Relaxed structures: Ti2VCN2

Films of Ti2VCN2 with (10-10) faces were cut to different thicknesses. Each has the bulk's composition, and bare surfaces. Indices refer to the conventional cell of the ordered crystal (P-3m1). The in-plane lattice was held at the bulk's, and all atoms relaxed.

The (10-10) surface of Ti2VCN2 (P-3m1), 5.2 Å film, relaxed in PBE (Quantum ESPRESSO) (doubtful):
12
Lattice="2.9922 0 0 0 7.3193 0 0 0 17.3212" pbc="T T F"
N 0 0.849 6.615
Ti 0 5.017 6.728
C 1.496 3.788 7.29
V 1.496 0.173 7.418
Ti 0 2.46 8.059
N 0 6.105 8.296
N 1.496 1.214 9.026
Ti 1.496 4.859 9.262
V 0 7.146 9.903
C 0 3.531 10.032
Ti 1.496 2.302 10.593
N 1.496 6.471 10.707

The (10-10) surface of Ti2VCN2 (P-3m1), 7.8 Å film, relaxed in PBE (Quantum ESPRESSO) (doubtful):
18
Lattice="2.9922 0 0 0 7.3193 0 0 0 19.9139" pbc="T T F"
N 0 0.866 6.639
Ti 0 5.018 6.715
C 1.496 3.776 7.251
V 1.496 0.178 7.424
Ti 0 2.487 8.133
N 0 6.132 8.281
N 1.496 1.205 9.061
Ti 1.496 4.919 9.195
V 0 0 9.957
C 0 3.66 9.957
Ti 1.496 2.4 10.719
N 1.496 6.114 10.853
N 0 1.188 11.633
Ti 0 4.833 11.781
V 1.496 7.141 12.49
C 1.496 3.543 12.662
Ti 0 2.301 13.199
N 0 6.454 13.275

The (10-10) surface of Ti2VCN2 (P-3m1), 10.4 Å film, relaxed in PBE (Quantum ESPRESSO) (doubtful):
24
Lattice="2.9922 0 0 0 7.3193 0 0 0 22.5067" pbc="T T F"
N 0 0.865 6.638
Ti 0 4.987 6.691
C 1.496 3.752 7.239
V 1.496 0.178 7.428
Ti 0 2.463 8.142
N 0 6.116 8.249
N 1.496 1.202 9.072
Ti 1.496 4.891 9.16
C 0 3.64 9.948
V 0 7.264 9.876
Ti 1.496 2.409 10.794
N 1.496 6.175 10.827
N 0 1.145 11.68
Ti 0 4.911 11.713
V 1.496 0.055 12.63
C 1.496 3.679 12.559
Ti 0 2.428 13.347
N 0 6.117 13.434
N 1.496 1.203 14.257
Ti 1.496 4.856 14.365
V 0 7.141 15.078
C 0 3.568 15.268
Ti 1.496 2.333 15.815
N 1.496 6.454 15.868
